Relaxed structures: La2AlSi

Films of La2AlSi were cut with (010), (100) or (110) faces. Each has the bulk's composition, and bare surfaces. Indices refer to the conventional cell of the ordered crystal (P21/m). The in-plane lattice was held at the bulk's, and all atoms relaxed.

The (010) surface of La2AlSi (P21/m), 12.2 Å film, relaxed in r2SCAN:
24
Lattice="9.0456 0.0689 0 -1.9856 5.9134 0 0 0 23.1888" pbc="T T F"
La -0.215 2.081 6.312
La 3.223 5.1 6.34
Al 5.568 2.413 6.505
Si 0.099 5.173 6.531
Si 6.685 1.132 8.41
La 3.282 1.398 8.545
Al 1.118 3.999 8.491
La 6.874 4.517 8.536
La 0.027 1.7 10.487
La 3.57 4.796 10.457
Al 5.792 2.147 10.583
Si 0.22 5.061 10.624
Si 6.84 0.921 12.565
Al 1.268 3.836 12.605
La 3.49 1.187 12.732
La 7.033 4.283 12.702
La 3.778 4.585 14.644
La 0.186 1.465 14.652
Al 5.942 1.984 14.698
Si 0.375 4.85 14.779
Si 6.961 0.809 16.658
Al 1.492 3.569 16.684
La 3.837 0.883 16.849
La 7.275 3.901 16.876

The (010) surface of La2AlSi (P21/m), 12.2 Å film, relaxed in PBEsol:
24
Lattice="8.8794 0.0002 0 -1.9934 5.8367 0 0 0 23.1888" pbc="T T F"
La -0.226 2.034 6.387
La 3.099 5.038 6.402
Al 5.396 2.416 6.568
Si -0.012 5.154 6.607
Si 6.52 1.108 8.433
Al 1.031 3.958 8.521
La 3.168 1.397 8.629
La 6.667 4.457 8.635
La 0.026 1.649 10.485
La 3.472 4.697 10.451
Al 5.651 2.096 10.609
Si 0.167 5 10.651
Si 6.719 0.837 12.538
Al 1.235 3.741 12.579
La 3.414 1.14 12.738
La 6.86 4.188 12.703
La 0.219 1.38 14.553
La 3.718 4.44 14.56
Al 5.855 1.879 14.668
Si 0.366 4.729 14.756
Si 6.898 0.683 16.582
Al 1.49 3.421 16.621
La 3.787 0.799 16.787
La 7.112 3.802 16.802

The (110) surface of La2AlSi (P21/m), 10.0 Å film, relaxed in r2SCAN:
24
Lattice="9.0456 0.0565 0 -1.9856 7.2152 0 0 0 22.7342" pbc="T T F"
La 4.228 1.026 6.606
Si 7.132 1.126 7.133
Al 6.003 3.272 7.724
La 0.137 3.11 7.919
La 7.13 6.319 8.056
Al 1.316 6.052 8.491
Si 2.322 1.038 9.251
La 3.567 3.941 9.672
La 5.693 0.785 9.83
Si 6.901 3.719 10.082
Al 5.925 5.81 11.047
La -0.057 1.589 11.372
La 0.102 5.519 11.363
Al 3.165 1.355 11.687
Si 2.189 3.445 12.652
La 3.397 6.38 12.904
La 5.524 3.223 13.062
Si 6.768 6.126 13.483
Al 7.775 1.112 14.243
La 1.96 0.845 14.679
La -0.093 3.997 14.815
Al 3.087 3.892 15.01
Si 1.958 6.038 15.601
La 4.862 6.138 16.128

The (110) surface of La2AlSi (P21/m), 10.0 Å film, relaxed in PBEsol:
24
Lattice="8.8794 0.0002 0 -1.9934 7.1187 0 0 0 22.7342" pbc="T T F"
La 4.061 0.999 6.687
Si 6.956 1.041 7.188
Al 5.838 3.193 7.76
La 0.137 3.033 8.014
La 6.967 6.182 8.088
Al 1.26 5.926 8.561
Si 2.273 0.994 9.292
La 3.457 3.86 9.707
La 5.59 0.738 9.876
Si 6.75 3.623 10.095
Al 5.777 5.705 11.023
La -0.076 1.588 11.337
La 0.076 5.413 11.397
Al 3.103 1.295 11.711
Si 2.129 3.377 12.64
La 3.29 6.263 12.858
La 5.422 3.14 13.027
Si 6.607 6.006 13.442
Al 7.62 1.074 14.173
La 1.913 0.819 14.646
La -0.136 3.968 14.721
Al 3.042 3.807 14.974
Si 1.923 5.96 15.546
La 4.818 6.002 16.047
